Relaxed structures: CdTe

Films of CdTe with (10-10) faces were cut to different thicknesses. Each has the bulk's composition, and bare surfaces. The in-plane lattice was held at the bulk's, and all atoms relaxed.

The (10-10) surface of CdTe (P63mc), 4.0 Å film, relaxed in PBEsol (GPAW):
4
Lattice="4.5687 0 0 0 7.4941 0 0 0 14.3236" pbc="T T F"
Te 2.284 4.859 6.13
Cd 0 3.566 6.979
Cd 2.284 7.313 7.345
Te 0 1.112 8.194

The (10-10) surface of CdTe (P63mc), 7.9 Å film, relaxed in PBEsol (GPAW):
8
Lattice="4.5687 0 0 0 7.4941 0 0 0 18.2944" pbc="T T F"
Te 2.284 4.65 6.223
Cd 2.284 7.15 7.235
Cd 0 3.974 7.673
Te 0 1.075 7.909
Te 0 4.822 10.385
Cd 0 0.227 10.622
Cd 2.284 3.403 11.06
Te 2.284 0.903 12.071

The (10-10) surface of CdTe (P63mc), 11.9 Å film, relaxed in PBEsol (GPAW):
12
Lattice="4.5687 0 0 0 7.4941 0 0 0 22.2652" pbc="T T F"
Te 2.284 4.598 6.244
Cd 2.284 7.107 7.22
Cd 0 3.93 7.699
Te 0 1.039 7.885
Te 0 4.766 10.398
Cd 0 0.087 10.547
Cd 2.284 3.834 11.718
Te 2.284 1.019 11.867
Te 2.284 4.786 14.38
Cd 2.284 0.183 14.566
Cd 0 3.36 15.045
Te 0 0.851 16.021
